Relaxed structures: MgZrRuGa

In MgZrRuGa, one Zr atom in 8 was replaced by Sc or Ti. All runs used one cell of 32 atoms, in which the atoms and the lattice relaxed.

Sc substituting for Zr in MgZrRuGa (F-43m), 1 in 8, relaxed in PBEsol (VASP):
{"group": "F-43m", "cell": {"a": 12.849}, "sites": [["Ga", "16e", 0.1239, 0.1239, 0.8761], ["Ga", "16e", 0.1251, 0.1251, 0.3749], ["Mg", "4c", 0.25, 0.25, 0.25], ["Mg", "4d", 0.25, 0.25, 0.75], ["Mg", "24f", 0, 0, 0.2495], ["Ru", "16e", 0.1248, 0.1248, 0.6248], ["Ru", "16e", 0.1262, 0.1262, 0.1262], ["Sc", "4a", 0, 0, 0], ["Zr", "4b", 0, 0, 0.5], ["Zr", "24g", 0.0001, 0.25, 0.75]]}

Ti substituting for Zr in MgZrRuGa (F-43m), 1 in 8, relaxed in PBEsol (VASP):
{"group": "F-43m", "cell": {"a": 12.804}, "sites": [["Ga", "16e", 0.1191, 0.1191, 0.8809], ["Ga", "16e", 0.1254, 0.1254, 0.3746], ["Mg", "4c", 0.25, 0.25, 0.25], ["Mg", "4d", 0.25, 0.25, 0.75], ["Mg", "24f", 0, 0, 0.2504], ["Ru", "16e", 0.1212, 0.1212, 0.1212], ["Ru", "16e", 0.1244, 0.1244, 0.6244], ["Ti", "4a", 0, 0, 0], ["Zr", "4b", 0, 0, 0.5], ["Zr", "24g", 0.0017, 0.25, 0.75]]}
